Trigonal Na2Cu2OSe from first principles

Na2Cu2OSe was modelled from Na2Li2OTe (R3m; itself made from Li2O by substitution) by replacing Te by Se, then replacing Li by Cu.

How was it computed?
PBEsol: plane-wave DFT (VASP), gave the structure
PBE+U: local-orbital DFT (SIESTA; U = 4.5 eV on Cu 3d), relaxed for itself
SevenNet-l3i5: machine-learned potential, relaxed for itself
r2SCAN: meta-GGA DFT (VASP), at the PBEsol geometry

Computing times, on virtual CPUs of a shared server
Method | k-points | One run
PBEsol (VASP) | 7×7×7 | not given
PBE+U (SIESTA) | 7×7×7 | 1.9 min on 2 CPUs
r2SCAN (VASP) | 7×7×7 | not given
SevenNet-l3i5 | n/a | under 1 s on 1 CPU
One run is the wall time to compute the 6-atom cell from scratch, at fixed geometry with those k-points, plus any analysis of its bands, orbitals and charges, which differs between methods.

A machine-learned potential finds that this structure, once disturbed, distorts and gains at least 230 meV per atom.

Where are the atoms?
The crystal is trigonal (R3m). Its primitive cell in POSCAR format:
Na2Cu2OSe
1.0
-2.0884 3.6172 0
2.0884 3.6172 0
-2.0884 -1.2058 -6.3251
Cu O Na Se
2 1 2 1
Direct
0.8852 0.2296 0.3444
0.3746 0.2508 0.8762
0.9902 0.0196 0.0294
0.6426 0.7148 0.0722
0.1073 0.7853 0.678
0.5001 0.9999 0.4998

What is known of its stability?
At 0 K, PBEsol finds it unstable, with imaginary vibration at the zone centre (down to 116i cm⁻¹).

What does the calculation predict?
Property | Method and value
Band gap (eV) | PBEsol gives 0.07, PBE+U gives 0.05, r2SCAN gives 0.18
Formation energy (eV/atom) | PBEsol gives −0.400, SevenNet-l3i5 gives −0.432
Volume per atom (Å³) | PBEsol gives 15.93, PBE+U gives 16.99, SevenNet-l3i5 gives 16.39
Highest TO phonon at Γ (cm⁻¹) | PBEsol gives 417, SevenNet-l3i5 gives 379

The PBEsol gap is so narrow that the bands may be crossed or inverted.